Relaxed structures: Si2Te3

Sheets with different numbers of (0001) layers were taken from layered Si2Te3, stacked as in the bulk. Each sheet stands free in vacuum, and its atoms and in-plane lattice relaxed.

Si2Te3 (P-31m), relaxed in rVV10:
{"group": "P-31m", "cell": {"a": 6.918, "c": 7.046}, "sites": [["Si", "2c", "1/3", "2/3", 0], ["Si", "2e", 0, 0, 0.1645], ["Te", "6k", 0, 0.3549, 0.2642]]}

A sheet of Si2Te3 (P-31m), 1 layer, relaxed in r2SCAN+rVV10:
10
Lattice="6.7696 0 0 -3.3848 5.8627 0 0 0 16.7237" pbc="T T F"
Te 4.349 0 6.544
Te 1.21 2.096 6.544
Te -2.175 3.766 6.544
Si 0 0 7.219
Si 3.385 1.954 8.362
Si 0 3.908 8.362
Si 0 0 9.505
Te 2.42 0 10.179
Te -1.21 2.096 10.179
Te 2.175 3.766 10.179

A sheet of Si2Te3 (P-31m), 1 layer, relaxed in rVV10:
10
Lattice="6.886 0 0 -3.443 5.9635 0 0 0 16.7237" pbc="T T F"
Te 4.43 0 6.505
Te 1.228 2.127 6.505
Te -2.215 3.836 6.505
Si 0 0 7.203
Si 3.443 1.988 8.362
Si 0 3.976 8.362
Si 0 0 9.521
Te 2.456 0 10.219
Te -1.228 2.127 10.219
Te 2.215 3.836 10.219

A sheet of Si2Te3 (P-31m), 2 layers, relaxed in r2SCAN+rVV10:
20
Lattice="6.7836 0 0 -3.3918 5.8748 0 0 0 23.7704" pbc="T T F"
Te 4.365 0 6.538
Te 1.209 2.095 6.538
Te -2.182 3.78 6.538
Si 0 0 7.22
Si 3.392 1.958 8.345
Si 0 3.917 8.345
Si 0 0 9.506
Te 2.423 0 10.169
Te -1.212 2.099 10.169
Te 2.18 3.776 10.169
Te 4.36 0 13.602
Te 1.212 2.099 13.602
Te -2.18 3.776 13.602
Si 0 0 14.264
Si 3.392 1.958 15.425
Si 0 3.917 15.425
Si 0 0 16.551
Te 2.419 0 17.233
Te -1.209 2.095 17.233
Te 2.182 3.78 17.233

A sheet of Si2Te3 (P-31m), 2 layers, relaxed in rVV10:
20
Lattice="6.8974 0 0 -3.4487 5.9733 0 0 0 23.7704" pbc="T T F"
Te 4.443 0 6.486
Te 1.227 2.126 6.486
Te -2.221 3.848 6.486
Si 0 0 7.191
Si 3.449 1.991 8.34
Si 0 3.982 8.34
Si 0 0 9.51
Te 2.454 0 10.209
Te -1.227 2.126 10.209
Te 2.221 3.848 10.209
Te 4.443 0 13.561
Te 1.227 2.126 13.561
Te -2.221 3.848 13.561
Si 0 0 14.26
Si 3.449 1.991 15.43
Si 0 3.982 15.43
Si 0 0 16.579
Te 2.455 0 17.284
Te -1.227 2.126 17.284
Te 2.221 3.848 17.284

A sheet of Si2Te3 (P-31m), 3 layers, relaxed in r2SCAN+rVV10:
30
Lattice="6.7838 0 0 -3.3919 5.8749 0 0 0 30.817" pbc="T T F"
Te 4.365 0 6.514
Te 1.21 2.095 6.514
Te -2.182 3.78 6.514
Si 0 0 7.198
Si 3.392 1.958 8.321
Si 0 3.917 8.321
Si 0 0 9.484
Te 2.423 0 10.147
Te -1.212 2.099 10.147
Te 2.18 3.776 10.147
Te 4.363 0 13.591
Te 1.21 2.096 13.591
Te -2.182 3.779 13.591
Si 0 0 14.265
Si 3.392 1.958 15.409
Si 0 3.917 15.409
Si 0 0 16.552
Te 2.42 0 17.226
Te -1.21 2.096 17.226
Te 2.182 3.779 17.226
Te 4.36 0 20.67
Te 1.212 2.099 20.67
Te -2.18 3.776 20.67
Si 0 0 21.333
Si 3.392 1.958 22.496
Si 0 3.917 22.496
Si 0 0 23.619
Te 2.419 0 24.303
Te -1.21 2.095 24.303
Te 2.182 3.78 24.303

A sheet of Si2Te3 (P-31m), 3 layers, relaxed in rVV10:
30
Lattice="6.9036 0 0 -3.4518 5.9787 0 0 0 30.817" pbc="T T F"
Te 4.449 0 6.475
Te 1.228 2.126 6.475
Te -2.224 3.853 6.475
Si 0 0 7.182
Si 3.452 1.993 8.326
Si 0 3.986 8.326
Si 0 0 9.501
Te 2.455 0 10.198
Te -1.227 2.126 10.198
Te 2.224 3.853 10.198
Te 4.45 0 13.545
Te 1.227 2.125 13.545
Te -2.225 3.854 13.545
Si 0 0 14.249
Si 3.452 1.993 15.409
Si 0 3.986 15.409
Si 0 0 16.568
Te 2.454 0 17.272
Te -1.227 2.125 17.272
Te 2.225 3.854 17.272
Te 4.449 0 20.619
Te 1.227 2.126 20.619
Te -2.224 3.853 20.619
Si 0 0 21.316
Si 3.452 1.993 22.491
Si 0 3.986 22.491
Si 0 0 23.635
Te 2.455 0 24.342
Te -1.228 2.126 24.342
Te 2.224 3.853 24.342
